Crystal record: Ba2CaNAs (P4/mmm)

This crystal was built from Sr2CaNAs (P4/mmm) by replacing Sr by Ba.

VASP relaxed the cell in r2SCAN, with PBE PAW potentials (N, Ca_sv, As, Ba_sv_GW), a 520 eV cutoff, Gaussian smearing of 0.1 eV. That geometry also served for the hybrid HSE06 (VASP). A copy was also relaxed with PBEsol (Quantum ESPRESSO) and the machine-learned potential PET-OMat-S.

Computing times, on virtual CPUs of a shared Intel Xeon server
Method | k-points | One run
r2SCAN (VASP) | 8×8×8 | not given
r2SCAN (GPAW) | 8×8×8 | 4.4 min on 8 CPUs
PBEsol (Quantum ESPRESSO) | 8×8×8 | not given
MS2 (VASP) | 8×8×8 | not given
TASK (VASP) | 8×8×8 | not given
HSE06 (VASP) | 4×4×5 | not given
B1WC (VASP) | 3×3×3 | not given
PET-OMat-S | n/a | under 1 s on 1 CPU
One run is the wall time to compute the 5-atom cell from scratch, at fixed geometry with those k-points, plus any analysis of its bands, orbitals and charges, which differs between methods. Semilocal runs correct the energies, forces and stresses of B1WC (VASP) for a coarse k-mesh, and a single run's time leaves them out.

A machine-learned potential finds that this structure, once disturbed, distorts and gains at least 66 meV per atom.

Method | Band gap (eV) | Formation energy (eV/atom) | Volume per atom (Å³) | Bulk modulus (GPa)
r2SCAN | 0.00 | −1.012 | 28.52 | n/a
HSE06 | 0.28 | n/a | n/a | n/a
PBEsol | 0.00 | −0.858 | 27.71 | n/a
PET-OMat-S | n/a | −0.779 | 29.38 | 44

It has no band gap in r2SCAN. TASK in the program VASP disagrees on the band gap, giving 0.69 eV.

At 0 K, PET-OMat-S finds it unstable, with imaginary vibration at the zone centre (down to 53i cm⁻¹).

Tetragonal, P4/mmm (No. 123), with a = 5.444 Å, c = 4.813 Å
N 1b (0, 0, 1/2)
Ca 1a (0, 0, 0)
As 1c (1/2, 1/2, 0)
Ba 2e (0, 1/2, 1/2)

Ba has 4 As at 3.63 and 2 N at 2.72 Å.